Trigonal As2SSe2 from first principles

The starting structure is a calculated one from the Alexandria database (agm002237671).

VASP relaxed the cell in HSE06+D3, with PBE PAW potentials (S, As, Se), a 370 eV cutoff, Gaussian smearing of 0.02 eV, 25% exact exchange screened at 0.2 1/Å, Pulay mixing, and energies, forces and stresses corrected to twice the k-points along each axis by r2SCAN's change. That geometry also served for r2SCAN+SOC (VASP). A copy was also relaxed with r2SCAN+D3(BJ) (VASP).

Computing times, on virtual CPUs of a shared Intel Xeon server
Method | k-points | One run
HSE06+D3 (VASP) | 4×4×4 | 3.3 min on 2 CPUs
r2SCAN+D3(BJ) (VASP) | 8×8×8 | 99 s on 1 CPU
r2SCAN+SOC (VASP) | 8×8×8 | 9.4 min on 1 CPU
TM (VASP) | 8×8×8 | 98 s on 1 CPU
HSEsol (VASP) | 4×4×4 | 2.2 min on 2 CPUs
One run is the wall time to compute the 5-atom cell from scratch, at fixed geometry with those k-points, plus any analysis of its bands, orbitals and charges, which differs between methods. Semilocal runs correct the energies, forces and stresses of HSE06+D3 (VASP) and HSEsol (VASP) for a coarse k-mesh, and a single run's time leaves them out.

The formation energy's elemental references include the S8 molecule. HSE06+D3 (VASP): In tests on layered crystals, this functional mostly had a layer's own lattice within 1%, but put the layers 2 to 3% too far apart. The HSE06+D3 k-mesh is coarse, which can put its gap about 0.05 eV off.

Property | Method and value
Band gap (eV) | HSE06+D3 gives 0.96, r2SCAN+D3(BJ) gives 0.62, r2SCAN+SOC gives 0.63
Formation energy (eV/atom) | r2SCAN+D3(BJ) gives −0.125
Volume per atom (Å³) | HSE06+D3 gives 21.87, r2SCAN+D3(BJ) gives 21.96
Harmonic-mean electron mass (m_e) | r2SCAN+D3(BJ) gives 0.145

In HSE06+D3 the gap is direct; the valence edge is mainly Se p and As s. Local-orbital PBEsol+D3(BJ) in the program SIESTA disagrees on the band gap, giving 0.00 eV. Rev-vdW-DF2 in the program VASP disagrees on the band gap, giving 0.30 eV.

At 0 K, rev-vdW-DF2 in the program VASP finds no imaginary vibration at the zone centre.

The crystal is trigonal (R-3m). Its primitive cell in JSON:
{"lattice_angstrom": [[1.8444, 3.1947, 0.0], [1.8444, -3.1947, 0.0], [-1.8444, -1.0649, -9.2783]], "species": ["S", "As", "As", "Se", "Se"], "fractional": [[0.0, 0.0, 0.0], [0.2165, 0.6082, 0.8247], [0.7835, 0.3918, 0.1753], [0.555, 0.7775, 0.3326], [0.445, 0.2225, 0.6674]]}